Relaxed structures: Sc2InGa3N6

In Sc2InGa3N6, every Ga atom was replaced by B or Al. Each began in the structure of Sc2InGa3N6, and the atoms and the lattice relaxed within its symmetry.

Sc2InAl3N6 (Amm2), held on the lattice of Sc2InGa3N6, relaxed in PBE (VASP):
{"group": "Amm2", "cell": {"a": 4.497, "b": 4.5, "c": 13.1}, "sites": [["Al", "2a", 0, 0, 0.6687], ["Al", "2b", 0.5, 0, 0.1706], ["Al", "2b", 0.5, 0, 0.8273], ["In", "2a", 0, 0, 0.3333], ["N", "2a", 0, 0, 0.1636], ["N", "2a", 0, 0, 0.5144], ["N", "2a", 0, 0, 0.8229], ["N", "2b", 0.5, 0, 0.3237], ["N", "2b", 0.5, 0, 0.6743], ["N", "2b", 0.5, 0, 0.9942], ["Sc", "2a", 0, 0, 0.0018], ["Sc", "2b", 0.5, 0, 0.5053]]}
